Tetragonal Gd2AgGa2Al5 from first principles

The starting structure is that of Pr2CuAl7 (P4mm), with Pr replaced by Gd, Cu replaced by Ag, and the Al on one of its sites replaced by Ga.

Method
VASP relaxed the atoms and the lattice in PBE+U, with PBE PAW potentials (Al, Ga_d, Ag, Gd), a 520 eV cutoff, Gaussian smearing of 0.1 eV, U = 6 eV on Gd f and 5×5×3 k-points along the computed cell's own vectors. The spins are collinear and spin–orbit coupling is left out, so no moment has an orbital part. An atom's moment is the part within a sphere round it, so the atoms' moments needn't add up to the cell's. In a test, a search of spin orders like the one below ended with antiparallel spins for three in four known antiferromagnets, and with parallel ones for seven in eight ferromagnets.

Computing times, on virtual CPUs of a shared server
Method | k-points | Work | Runs | Total CPU time
PBE+U (VASP) | 5×5×3 | 1 cell of 20 atoms, relaxed | 11 | 12 h
A total includes any relaxation, mostly from another method's geometry, and further runs for band edges, spin states, other properties or references, whose cells and meshes can differ.

The PBE+U formation energy is against the pure elements, each relaxed by the same method, and has no fitted corrections. In a test on known compounds, such values lay typically 0.05 eV per atom from measured enthalpies, and over 0.18 in one case of ten. It doesn't show whether the crystal is stable against other compounds.

Results
Net spin moment of the 20-atom cell: PBE+U gives 0.00 μB
Formation energy: PBE+U gives −0.310 eV/atom
Volume: PBE+U gives 20.30 Å³ per atom

In PBE+U the state given has antiparallel spins that cancel, and no gap or one of under 0.1 eV. Its spins started with sizes of 7 μB on Gd. The cell was doubled to hold this order. The crystal was first relaxed from a start with parallel spins, and two other patterns of signs were then tried at that geometry. The lower lay 8 meV per atom of Gd below the first state, so it was relaxed in its turn and is the one given. The first had parallel spins, with a net moment of 28.44 μB for this cell. So small a difference leaves the true order open. The relaxation kept the symmetry of the atoms and their starting spins. Any distortions of under 0.02 Å were then averaged out.

Structure
The crystal is tetragonal (P4mm). Its 20-atom cell in POSCAR format:
Gd2AgGa2Al5
1.0
-4.2798 -4.2798 0
-4.2798 4.2798 0
0 0 -11.0804
Al Ga Ag Gd
10 4 2 4
Direct
0.75 0.75 0.2498
0.75 0.25 0.2498
0 0 0.3899
0 0 0.615
0.5 0 0.1079
0.25 0.25 0.2498
0.25 0.75 0.2498
0.5 0.5 0.3899
0.5 0.5 0.615
0 0.5 0.1079
0.75 0.25 0.7482
0.75 0.75 0.7482
0.25 0.75 0.7482
0.25 0.25 0.7482
0.5 0 0.8864
0 0.5 0.8864
0 0 0.0068
0.5 0 0.4981
0.5 0.5 0.0068
0 0.5 0.4981

Spin moments in μB, in the same order of atoms:
PBE+U: 0.00 0.00 0.00 0.00 0.00 0.00 0.00 0.00 0.00 0.00 0.00 0.00 0.00 0.00 0.00 0.00 6.94 6.94 −6.94 −6.94